Computed properties of KRbAuBr3I (Pm)

KRbAuBr3I was derived from Rb2AgBr3Cl (Amm2) by replacing Ag by Au, then replacing 50% of the Rb by K in an ordered pattern, then replacing Cl by I.

The geometry is from r2SCAN (our DFT code, 500 eV cutoff) under symmetry constraints. Values from the hybrid HSE06 (our DFT code) and PBEsol (our DFT code) follow a separate relaxation.

Computing times, on virtual CPUs of a shared AMD EPYC server
Method | k-points | One run
r2SCAN (our DFT code) | 8×5×5 | 2.4 min on 1 CPU
PBEsol (our DFT code) | 8×5×5 | 79 s on 1 CPU
revTPSS (VASP) | 8×5×5 | not given
HSE06 (our DFT code) | 7×4×4 | 81 s on 4 CPUs
One run is the wall time to compute the 7-atom cell from scratch, at fixed geometry with those k-points, plus any analysis of its bands, orbitals and charges, which differs between methods.

The formation energy's elemental references include the Br2 molecule and the I2 molecule. HSE06 tends to make a metal's bands too wide and its moments too large, so a GGA is often nearer to measurement. The density of states is a broadened average over interpolated bands, and can be 20% or more from the value at the Fermi level itself.

Property | r2SCAN | HSE06 | PBEsol
Formation energy (eV/atom) | −1.285 | −1.154 | −1.149
Volume per atom (Å³) | 37.95 | 39.14 | 36.51
Bulk modulus (GPa) | n/a | 10 | 12
Density of states at E_F (states/eV per atom) | 0.40 | 0.37 | 0.36
Shear modulus (GPa) | n/a | 5 | 6

It has no band gap in r2SCAN, and the states at the Fermi level are mainly Br p and Au d. It has none in HSE06 either. SOGGA11 in the program VASP disagrees on the volume per atom, giving 51.17 Å³.

At 0 K, r2SCAN finds no imaginary vibration at the zone centre.

{"space_group": "Pm (No. 6)", "abc_angstrom": [7.608, 4.462, 7.841], "angles": [90, 93.75, 90], "sites": [["I", "1b", 0.9885, 0.5, 0.999], ["Br", "1b", 0.5046, 0.5, 0.493], ["Br", "1b", 0.0186, 0.5, 0.479], ["Br", "1b", 0.4894, 0.5, 0.0304], ["K", "1a", 0.7403, 0, 0.2714], ["Rb", "1a", 0.2719, 0, 0.7404], ["Au", "1b", 0.2507, 0.5, 0.2509]]}